Relaxed structures: Sr4In2Ga

Films of Sr4In2Ga with (10-11) faces were cut to different thicknesses. Each has the bulk's composition, and bare surfaces. Indices refer to the conventional cell of the ordered crystal (R-3m). The in-plane lattice was held at the bulk's, and all atoms relaxed.

Sr4In2Ga (R-3m), relaxed in PBEsol:
{"group": "R-3m", "cell": {"a": 5.582, "c": 27.519}, "sites": [["Ga", "3a", 0, 0, 0], ["In", "6c", 0, 0, 0.2518], ["Sr", "6c", 0, 0, 0.1233], ["Sr", "6c", 0, 0, 0.3738]]}

Sr4In2Ga (R-3m), relaxed in r2SCAN+D4:
{"group": "R-3m", "cell": {"a": 5.644, "c": 27.88}, "sites": [["Ga", "3a", 0, 0, 0], ["In", "6c", 0, 0, 0.2509], ["Sr", "6c", 0, 0, 0.1228], ["Sr", "6c", 0, 0, 0.373]]}

The (10-11) surface of Sr4In2Ga (R-3m), 4.8 Å film, relaxed in r2SCAN:
7
Lattice="9.8823 0.0058 0 -1.6252 5.4237 0 0 0 16.5592" pbc="T T F"
Sr 1.076 0.322 6.394
Sr 3.25 3.929 7.337
In 6.536 4.914 7.83
Ga 0.002 2.956 8.28
In 3.349 1.004 8.73
Sr 6.636 1.988 9.222
Sr 0.553 0.166 10.166

The (10-11) surface of Sr4In2Ga (R-3m), 4.8 Å film, relaxed in PBEsol:
7
Lattice="9.7227 0 0 -1.6021 5.3466 0 0 0 16.5592" pbc="T T F"
Sr 1.105 0.331 6.416
Sr 3.202 3.873 7.32
In 6.432 4.841 7.785
Ga 0 2.913 8.28
In 3.29 0.986 8.774
Sr 6.521 1.954 9.239
Sr 0.497 0.149 10.143

The (10-11) surface of Sr4In2Ga (R-3m), 4.8 Å film, relaxed in r2SCAN+D4:
7
Lattice="9.8487 0.0051 0 -1.62 5.4065 0 0 0 16.5592" pbc="T T F"
Sr 1.06 0.318 6.386
Sr 3.241 3.917 7.3
In 6.51 4.897 7.849
Ga 0.002 2.946 8.28
In 3.341 1.001 8.71
Sr 6.61 1.981 9.259
Sr 0.563 0.169 10.174

The (10-11) surface of Sr4In2Ga (R-3m), 9.5 Å film, relaxed in r2SCAN:
14
Lattice="9.8823 0.0058 0 -1.6252 5.4237 0 0 0 21.3201" pbc="T T F"
Sr 1.268 0.38 6.573
In 6.492 4.901 7.25
Sr 3.193 3.912 7.618
Ga -0.083 2.931 8.228
Sr 6.644 1.991 8.88
In 3.227 0.967 9.343
Sr 0.006 0.002 10.139
Sr 1.624 3.442 11.181
In 8.286 2.483 11.977
Sr 4.868 1.459 12.44
Ga 1.713 0.513 13.092
Sr 6.695 4.961 13.702
In 3.395 3.973 14.07
Sr 0.362 3.064 14.747

The (10-11) surface of Sr4In2Ga (R-3m), 9.5 Å film, relaxed in PBEsol:
14
Lattice="9.7227 0 0 -1.6021 5.3466 0 0 0 21.3201" pbc="T T F"
Sr 1.228 0.368 6.636
In 6.34 4.813 7.252
Sr 3.104 3.843 7.65
Ga -0.076 2.891 8.364
Sr 6.485 1.943 8.894
In 3.096 0.928 9.395
Sr 8.048 5.325 10.119
Sr 1.675 3.415 11.201
In 8.228 2.466 11.925
Sr 4.84 1.45 12.426
Ga 1.678 0.503 12.956
Sr 6.619 4.897 13.67
In 3.383 3.927 14.068
Sr 0.374 3.025 14.684

The (10-11) surface of Sr4In2Ga (R-3m), 9.5 Å film, relaxed in r2SCAN+D4:
14
Lattice="9.8487 0.0051 0 -1.62 5.4065 0 0 0 21.3201" pbc="T T F"
Sr 1.265 0.379 6.573
In 6.468 4.884 7.252
Sr 3.18 3.899 7.618
Ga -0.082 2.921 8.238
Sr 6.616 1.982 8.885
In 3.213 0.963 9.345
Sr -0.001 0 10.139
Sr 1.625 3.433 11.181
In 8.261 2.475 11.975
Sr 4.857 1.456 12.435
Ga 1.707 0.511 13.082
Sr 6.673 4.946 13.702
In 3.385 3.96 14.068
Sr 0.359 3.054 14.747

The (10-11) surface of Sr4In2Ga (R-3m), 14.3 Å film, relaxed in r2SCAN:
21
Lattice="9.8823 0.0058 0 -1.6252 5.4237 0 0 0 26.0809" pbc="T T F"
Sr 1.189 0.356 6.58
In 6.401 4.873 7.192
Sr 3.098 3.884 7.628
Ga -0.153 2.909 8.348
Sr 6.548 1.962 8.767
In 3.165 0.948 9.342
Sr 8.189 5.409 10.132
Sr 1.571 3.426 11.271
In 8.221 2.463 11.829
Sr 4.849 1.453 12.353
Ga 1.629 0.488 13.04
Sr 6.665 4.952 13.728
In 3.294 3.942 14.252
Sr 0.061 2.974 14.81
Sr 3.326 0.997 15.948
In 0.092 0.028 16.739
Sr 4.966 4.443 17.314
Ga 1.785 3.49 17.733
Sr 8.416 2.522 18.453
In 5.113 1.532 18.889
Sr 2.069 0.62 19.501

The (10-11) surface of Sr4In2Ga (R-3m), 14.3 Å film, relaxed in PBEsol:
21
Lattice="9.7227 0 0 -1.6021 5.3466 0 0 0 26.0809" pbc="T T F"
Sr 1.196 0.358 6.648
In 6.303 4.802 7.242
Sr 3.053 3.828 7.687
Ga -0.129 2.875 8.439
Sr 6.425 1.925 8.831
In 3.069 0.919 9.399
Sr 8.016 5.315 10.162
Sr 1.575 3.385 11.299
In 8.116 2.432 11.839
Sr 4.786 1.434 12.364
Ga 1.602 0.48 13.04
Sr 6.539 4.873 13.717
In 3.209 3.875 14.242
Sr 0.027 2.921 14.782
Sr 3.309 0.991 15.919
In 0.136 0.041 16.682
Sr 4.9 4.382 17.25
Ga 1.731 3.432 17.642
Sr 8.272 2.479 18.394
In 5.021 1.505 18.839
Sr 2.008 0.602 19.433

The (10-11) surface of Sr4In2Ga (R-3m), 14.3 Å film, relaxed in r2SCAN+D4:
21
Lattice="9.8487 0.0051 0 -1.62 5.4065 0 0 0 26.0809" pbc="T T F"
Sr 1.191 0.357 6.587
In 6.382 4.858 7.202
Sr 3.089 3.872 7.635
Ga -0.15 2.901 8.361
Sr 6.522 1.954 8.78
In 3.153 0.945 9.354
Sr 8.157 5.39 10.139
Sr 1.572 3.417 11.275
In 8.195 2.456 11.833
Sr 4.837 1.449 12.356
Ga 1.623 0.486 13.04
Sr 6.638 4.935 13.725
In 3.28 3.929 14.248
Sr 0.054 2.962 14.806
Sr 3.318 0.994 15.942
In 0.093 0.028 16.727
Sr 4.953 4.43 17.301
Ga 1.776 3.478 17.72
Sr 8.386 2.513 18.446
In 5.093 1.526 18.879
Sr 2.056 0.616 19.494
